Relaxed structures: Ca4TiN4

A uniaxial stress strained Ca4TiN4 along [001]. Positive strain is tensile. The atoms and the rest of the lattice relaxed, so that the only stress is the imposed one.

Ca4TiN4 (P-1), relaxed in r2SCAN (VASP):
{"group": "P-1", "cell": {"a": 5.985, "b": 6.023, "c": 8.974, "alpha": 71.7, "beta": 79.5, "gamma": 67.98}, "sites": [["Ca", "2i", 0.2273, 0.4216, 0.3236], ["Ca", "2i", 0.2353, 0.9545, 0.107], ["Ca", "2i", 0.2618, 0.7709, 0.5193], ["Ca", "2i", 0.2709, 0.519, 0.9274], ["N", "2i", 0.0297, 0.2912, 0.8902], ["N", "2i", 0.1169, 0.1681, 0.5727], ["N", "2i", 0.4816, 0.3649, 0.6959], ["N", "2i", 0.4873, 0.8241, 0.8632], ["Ti", "2i", 0.2839, 0.1521, 0.7438]]}

Ca4TiN4 (P-1), relaxed in PBEsol (VASP):
{"group": "P-1", "cell": {"a": 5.942, "b": 5.976, "c": 8.895, "alpha": 71.73, "beta": 79.39, "gamma": 67.95}, "sites": [["Ca", "2i", 0.2253, 0.4224, 0.3242], ["Ca", "2i", 0.234, 0.9554, 0.108], ["Ca", "2i", 0.2623, 0.771, 0.5203], ["Ca", "2i", 0.2714, 0.5193, 0.9272], ["N", "2i", 0.0303, 0.2911, 0.8909], ["N", "2i", 0.1138, 0.1697, 0.5727], ["N", "2i", 0.4829, 0.3645, 0.6957], ["N", "2i", 0.488, 0.8227, 0.8635], ["Ti", "2i", 0.2847, 0.1515, 0.7436]]}

Ca4TiN4 (P-1), -1% uniaxial strain along [001], relaxed in r2SCAN (VASP):
{"group": "P-1", "cell": {"a": 5.993, "b": 6.044, "c": 8.885, "alpha": 72.04, "beta": 79.65, "gamma": 67.95}, "sites": [["Ca", "2i", 0.2247, 0.4256, 0.3253], ["Ca", "2i", 0.2342, 0.9549, 0.1086], ["Ca", "2i", 0.2628, 0.7723, 0.5218], ["Ca", "2i", 0.2717, 0.5166, 0.9284], ["N", "2i", 0.0302, 0.29, 0.8914], ["N", "2i", 0.1121, 0.1711, 0.5718], ["N", "2i", 0.4809, 0.3623, 0.6953], ["N", "2i", 0.486, 0.8231, 0.8612], ["Ti", "2i", 0.2834, 0.1514, 0.7434]]}

Ca4TiN4 (P-1), -1% uniaxial strain along [001], relaxed in PBEsol (VASP):
{"group": "P-1", "cell": {"a": 5.951, "b": 5.996, "c": 8.806, "alpha": 72.06, "beta": 79.54, "gamma": 67.93}, "sites": [["Ca", "2i", 0.2231, 0.426, 0.3257], ["Ca", "2i", 0.2329, 0.9557, 0.1097], ["Ca", "2i", 0.2632, 0.7723, 0.5228], ["Ca", "2i", 0.2722, 0.517, 0.9281], ["N", "2i", 0.0309, 0.2899, 0.892], ["N", "2i", 0.1092, 0.1724, 0.5718], ["N", "2i", 0.4822, 0.362, 0.6951], ["N", "2i", 0.4867, 0.8217, 0.8615], ["Ti", "2i", 0.2842, 0.1508, 0.7431]]}

Ca4TiN4 (P-1), -2% uniaxial strain along [001], relaxed in r2SCAN (VASP):
{"group": "P-1", "cell": {"a": 6.002, "b": 6.068, "c": 8.795, "alpha": 72.38, "beta": 79.86, "gamma": 67.92}, "sites": [["Ca", "2i", 0.2227, 0.4292, 0.327], ["Ca", "2i", 0.2331, 0.955, 0.1101], ["Ca", "2i", 0.2637, 0.7737, 0.5245], ["Ca", "2i", 0.2724, 0.5141, 0.9294], ["N", "2i", 0.0306, 0.2887, 0.8925], ["N", "2i", 0.1076, 0.1738, 0.5705], ["N", "2i", 0.48, 0.3595, 0.6946], ["N", "2i", 0.4842, 0.822, 0.859], ["Ti", "2i", 0.2826, 0.1506, 0.7428]]}

Ca4TiN4 (P-1), -2% uniaxial strain along [001], relaxed in PBEsol (VASP):
{"group": "P-1", "cell": {"a": 5.959, "b": 6.019, "c": 8.717, "alpha": 72.4, "beta": 79.76, "gamma": 67.9}, "sites": [["Ca", "2i", 0.2212, 0.4294, 0.3273], ["Ca", "2i", 0.2318, 0.9558, 0.1112], ["Ca", "2i", 0.2641, 0.7736, 0.5254], ["Ca", "2i", 0.2728, 0.5145, 0.9291], ["N", "2i", 0.0313, 0.2887, 0.8931], ["N", "2i", 0.1049, 0.175, 0.5705], ["N", "2i", 0.4813, 0.3594, 0.6944], ["N", "2i", 0.485, 0.8207, 0.8593], ["Ti", "2i", 0.2835, 0.1501, 0.7425]]}

Ca4TiN4 (P-1), -3% uniaxial strain along [001], relaxed in r2SCAN (VASP):
{"group": "P-1", "cell": {"a": 6.01, "b": 6.092, "c": 8.705, "alpha": 72.74, "beta": 80.13, "gamma": 67.89}, "sites": [["Ca", "2i", 0.2213, 0.4323, 0.3287], ["Ca", "2i", 0.2321, 0.9551, 0.1116], ["Ca", "2i", 0.2646, 0.7748, 0.5273], ["Ca", "2i", 0.2731, 0.5115, 0.9304], ["N", "2i", 0.031, 0.2876, 0.8935], ["N", "2i", 0.1036, 0.1764, 0.5689], ["N", "2i", 0.479, 0.3568, 0.6939], ["N", "2i", 0.482, 0.8209, 0.8567], ["Ti", "2i", 0.2817, 0.15, 0.7421]]}

Ca4TiN4 (P-1), -3% uniaxial strain along [001], relaxed in PBEsol (VASP):
{"group": "P-1", "cell": {"a": 5.968, "b": 6.044, "c": 8.628, "alpha": 72.74, "beta": 80.02, "gamma": 67.86}, "sites": [["Ca", "2i", 0.2198, 0.4323, 0.329], ["Ca", "2i", 0.2306, 0.9558, 0.1128], ["Ca", "2i", 0.265, 0.7746, 0.5282], ["Ca", "2i", 0.2735, 0.5118, 0.9301], ["N", "2i", 0.0317, 0.2875, 0.8941], ["N", "2i", 0.1009, 0.1774, 0.569], ["N", "2i", 0.4804, 0.3565, 0.6936], ["N", "2i", 0.4828, 0.8194, 0.857], ["Ti", "2i", 0.2826, 0.1494, 0.7419]]}

Ca4TiN4 (P-1), -3% uniaxial strain along [001], other dimensions held, relaxed in r2SCAN (VASP):
{"group": "P-1", "cell": {"a": 5.979, "b": 6.005, "c": 8.705, "alpha": 72.21, "beta": 79.81, "gamma": 68.11}, "sites": [["Ca", "2i", 0.2214, 0.4295, 0.328], ["Ca", "2i", 0.2308, 0.9561, 0.1135], ["Ca", "2i", 0.2649, 0.7736, 0.5262], ["Ca", "2i", 0.2731, 0.515, 0.9293], ["N", "2i", 0.0308, 0.2888, 0.8936], ["N", "2i", 0.1027, 0.1743, 0.5719], ["N", "2i", 0.4802, 0.3603, 0.6938], ["N", "2i", 0.4862, 0.8204, 0.8579], ["Ti", "2i", 0.2825, 0.1504, 0.7432]]}

Ca4TiN4 (P-1), -3% uniaxial strain along [001], other dimensions held, relaxed in PBEsol (VASP):
{"group": "P-1", "cell": {"a": 5.936, "b": 5.958, "c": 8.628, "alpha": 72.24, "beta": 79.7, "gamma": 68.07}, "sites": [["Ca", "2i", 0.2199, 0.4296, 0.3283], ["Ca", "2i", 0.2293, 0.957, 0.1147], ["Ca", "2i", 0.2654, 0.7735, 0.5271], ["Ca", "2i", 0.2736, 0.5153, 0.929], ["N", "2i", 0.0315, 0.2887, 0.8942], ["N", "2i", 0.0998, 0.1755, 0.5721], ["N", "2i", 0.4816, 0.3601, 0.6936], ["N", "2i", 0.4871, 0.819, 0.8583], ["Ti", "2i", 0.2834, 0.1498, 0.7429]]}
